Relaxed structures: Cd5SSeTe3

Biaxial strain was applied to Cd5SSeTe3 in the (0001) plane. Positive strain is tensile. Indices refer to the conventional cell of the ordered crystal (R3m). The atoms and the rest of the lattice relaxed, so that the only stress is the imposed one.

Cd5SSeTe3 (R3m), relaxed in HSE06 (VASP):
{"group": "R3m", "cell": {"a": 4.485, "c": 55.021}, "sites": [["Cd", "3a", 0, 0, 0.0936], ["Cd", "3a", 0, 0, 0.3057], ["Cd", "3a", 0, 0, 0.4977], ["Cd", "3a", 0, 0, 0.7018], ["Cd", "3a", 0, 0, 0.9017], ["S", "3a", 0, 0, 0.7482], ["Se", "3a", 0, 0, 0.354], ["Te", "3a", 0, 0, 0.1452], ["Te", "3a", 0, 0, 0.5491], ["Te", "3a", 0, 0, 0.9531]]}

Cd5SSeTe3 (R3m), relaxed in PBEsol (VASP):
{"group": "R3m", "cell": {"a": 4.441, "c": 54.426}, "sites": [["Cd", "3a", 0, 0, 0.0934], ["Cd", "3a", 0, 0, 0.3058], ["Cd", "3a", 0, 0, 0.4977], ["Cd", "3a", 0, 0, 0.7018], ["Cd", "3a", 0, 0, 0.9018], ["S", "3a", 0, 0, 0.7484], ["Se", "3a", 0, 0, 0.3541], ["Te", "3a", 0, 0, 0.145], ["Te", "3a", 0, 0, 0.549], ["Te", "3a", 0, 0, 0.9531]]}

Cd5SSeTe3 (R3m), relaxed in r2SCAN (VASP):
{"group": "R3m", "cell": {"a": 4.483, "c": 54.924}, "sites": [["Cd", "3a", 0, 0, 0.0933], ["Cd", "3a", 0, 0, 0.3058], ["Cd", "3a", 0, 0, 0.4976], ["Cd", "3a", 0, 0, 0.7018], ["Cd", "3a", 0, 0, 0.9018], ["S", "3a", 0, 0, 0.7483], ["Se", "3a", 0, 0, 0.3542], ["Te", "3a", 0, 0, 0.145], ["Te", "3a", 0, 0, 0.549], ["Te", "3a", 0, 0, 0.9532]]}

Cd5SSeTe3 (R3m), +1.5% biaxial strain in the (0001) plane, relaxed in HSE06 (VASP):
{"group": "R3m", "cell": {"a": 4.552, "c": 54.387}, "sites": [["Cd", "3a", 0, 0, 0.0987], ["Cd", "3a", 0, 0, 0.2985], ["Cd", "3a", 0, 0, 0.5027], ["Cd", "3a", 0, 0, 0.6947], ["Cd", "3a", 0, 0, 0.9066], ["S", "3a", 0, 0, 0.2515], ["Se", "3a", 0, 0, 0.6457], ["Te", "3a", 0, 0, 0.0466], ["Te", "3a", 0, 0, 0.4506], ["Te", "3a", 0, 0, 0.8545]]}

Cd5SSeTe3 (R3m), +1.5% biaxial strain in the (0001) plane, relaxed in PBEsol (VASP):
{"group": "R3m", "cell": {"a": 4.508, "c": 53.739}, "sites": [["Cd", "3a", 0, 0, 0.0986], ["Cd", "3a", 0, 0, 0.2985], ["Cd", "3a", 0, 0, 0.5027], ["Cd", "3a", 0, 0, 0.6946], ["Cd", "3a", 0, 0, 0.9069], ["S", "3a", 0, 0, 0.2513], ["Se", "3a", 0, 0, 0.6455], ["Te", "3a", 0, 0, 0.0465], ["Te", "3a", 0, 0, 0.4506], ["Te", "3a", 0, 0, 0.8546]]}

Cd5SSeTe3 (R3m), +1.5% biaxial strain in the (0001) plane, relaxed in r2SCAN (VASP):
{"group": "R3m", "cell": {"a": 4.55, "c": 54.245}, "sites": [["Cd", "3a", 0, 0, 0.093], ["Cd", "3a", 0, 0, 0.3055], ["Cd", "3a", 0, 0, 0.4972], ["Cd", "3a", 0, 0, 0.7015], ["Cd", "3a", 0, 0, 0.9014], ["S", "3a", 0, 0, 0.7485], ["Se", "3a", 0, 0, 0.3545], ["Te", "3a", 0, 0, 0.1454], ["Te", "3a", 0, 0, 0.5494], ["Te", "3a", 0, 0, 0.9536]]}

Cd5SSeTe3 (R3m), +3% biaxial strain in the (0001) plane, relaxed in HSE06 (VASP):
{"group": "R3m", "cell": {"a": 4.619, "c": 53.772}, "sites": [["Cd", "3a", 0, 0, 0.099], ["Cd", "3a", 0, 0, 0.2988], ["Cd", "3a", 0, 0, 0.503], ["Cd", "3a", 0, 0, 0.695], ["Cd", "3a", 0, 0, 0.9069], ["S", "3a", 0, 0, 0.2513], ["Se", "3a", 0, 0, 0.6455], ["Te", "3a", 0, 0, 0.0462], ["Te", "3a", 0, 0, 0.4502], ["Te", "3a", 0, 0, 0.8541]]}

Cd5SSeTe3 (R3m), +3% biaxial strain in the (0001) plane, relaxed in PBEsol (VASP):
{"group": "R3m", "cell": {"a": 4.575, "c": 53.073}, "sites": [["Cd", "3a", 0, 0, 0.099], ["Cd", "3a", 0, 0, 0.2988], ["Cd", "3a", 0, 0, 0.5031], ["Cd", "3a", 0, 0, 0.695], ["Cd", "3a", 0, 0, 0.9072], ["S", "3a", 0, 0, 0.2511], ["Se", "3a", 0, 0, 0.6452], ["Te", "3a", 0, 0, 0.0461], ["Te", "3a", 0, 0, 0.4502], ["Te", "3a", 0, 0, 0.8542]]}

Cd5SSeTe3 (R3m), +3% biaxial strain in the (0001) plane, relaxed in r2SCAN (VASP):
{"group": "R3m", "cell": {"a": 4.618, "c": 53.587}, "sites": [["Cd", "3a", 0, 0, 0.099], ["Cd", "3a", 0, 0, 0.2989], ["Cd", "3a", 0, 0, 0.5032], ["Cd", "3a", 0, 0, 0.6949], ["Cd", "3a", 0, 0, 0.9072], ["S", "3a", 0, 0, 0.2512], ["Se", "3a", 0, 0, 0.6452], ["Te", "3a", 0, 0, 0.0461], ["Te", "3a", 0, 0, 0.4502], ["Te", "3a", 0, 0, 0.8542]]}

Cd5SSeTe3 (R3m), +4.5% biaxial strain in the (0001) plane, relaxed in HSE06 (VASP):
{"group": "R3m", "cell": {"a": 4.686, "c": 53.178}, "sites": [["Cd", "3a", 0, 0, 0.093], ["Cd", "3a", 0, 0, 0.3046], ["Cd", "3a", 0, 0, 0.4967], ["Cd", "3a", 0, 0, 0.701], ["Cd", "3a", 0, 0, 0.9007], ["S", "3a", 0, 0, 0.7489], ["Se", "3a", 0, 0, 0.3548], ["Te", "3a", 0, 0, 0.1463], ["Te", "3a", 0, 0, 0.5501], ["Te", "3a", 0, 0, 0.9541]]}

Cd5SSeTe3 (R3m), +4.5% biaxial strain in the (0001) plane, relaxed in PBEsol (VASP):
{"group": "R3m", "cell": {"a": 4.641, "c": 52.448}, "sites": [["Cd", "3a", 0, 0, 0.0994], ["Cd", "3a", 0, 0, 0.2991], ["Cd", "3a", 0, 0, 0.5035], ["Cd", "3a", 0, 0, 0.6953], ["Cd", "3a", 0, 0, 0.9075], ["S", "3a", 0, 0, 0.2508], ["Se", "3a", 0, 0, 0.6449], ["Te", "3a", 0, 0, 0.0458], ["Te", "3a", 0, 0, 0.4499], ["Te", "3a", 0, 0, 0.8538]]}

Cd5SSeTe3 (R3m), +4.5% biaxial strain in the (0001) plane, relaxed in r2SCAN (VASP):
{"group": "R3m", "cell": {"a": 4.685, "c": 52.956}, "sites": [["Cd", "3a", 0, 0, 0.0993], ["Cd", "3a", 0, 0, 0.2991], ["Cd", "3a", 0, 0, 0.5035], ["Cd", "3a", 0, 0, 0.6952], ["Cd", "3a", 0, 0, 0.9075], ["S", "3a", 0, 0, 0.251], ["Se", "3a", 0, 0, 0.6449], ["Te", "3a", 0, 0, 0.0457], ["Te", "3a", 0, 0, 0.4499], ["Te", "3a", 0, 0, 0.8539]]}

Cd5SSeTe3 (R3m), +4.5% biaxial strain in the (0001) plane, other dimensions held, relaxed in HSE06 (VASP):
{"group": "R3m", "cell": {"a": 4.686, "c": 55.02}, "sites": [["Cd", "3a", 0, 0, 0.0937], ["Cd", "3a", 0, 0, 0.305], ["Cd", "3a", 0, 0, 0.4973], ["Cd", "3a", 0, 0, 0.7014], ["Cd", "3a", 0, 0, 0.9011], ["S", "3a", 0, 0, 0.7483], ["Se", "3a", 0, 0, 0.354], ["Te", "3a", 0, 0, 0.146], ["Te", "3a", 0, 0, 0.5497], ["Te", "3a", 0, 0, 0.9535]]}

Cd5SSeTe3 (R3m), +4.5% biaxial strain in the (0001) plane, other dimensions held, relaxed in PBEsol (VASP):
{"group": "R3m", "cell": {"a": 4.641, "c": 54.426}, "sites": [["Cd", "3a", 0, 0, 0.0989], ["Cd", "3a", 0, 0, 0.2986], ["Cd", "3a", 0, 0, 0.5028], ["Cd", "3a", 0, 0, 0.695], ["Cd", "3a", 0, 0, 0.9066], ["S", "3a", 0, 0, 0.2515], ["Se", "3a", 0, 0, 0.6458], ["Te", "3a", 0, 0, 0.0464], ["Te", "3a", 0, 0, 0.4503], ["Te", "3a", 0, 0, 0.8541]]}

Cd5SSeTe3 (R3m), +4.5% biaxial strain in the (0001) plane, other dimensions held, relaxed in r2SCAN (VASP):
{"group": "R3m", "cell": {"a": 4.685, "c": 54.925}, "sites": [["Cd", "3a", 0, 0, 0.0988], ["Cd", "3a", 0, 0, 0.2986], ["Cd", "3a", 0, 0, 0.5028], ["Cd", "3a", 0, 0, 0.6949], ["Cd", "3a", 0, 0, 0.9066], ["S", "3a", 0, 0, 0.2516], ["Se", "3a", 0, 0, 0.6457], ["Te", "3a", 0, 0, 0.0463], ["Te", "3a", 0, 0, 0.4503], ["Te", "3a", 0, 0, 0.8542]]}
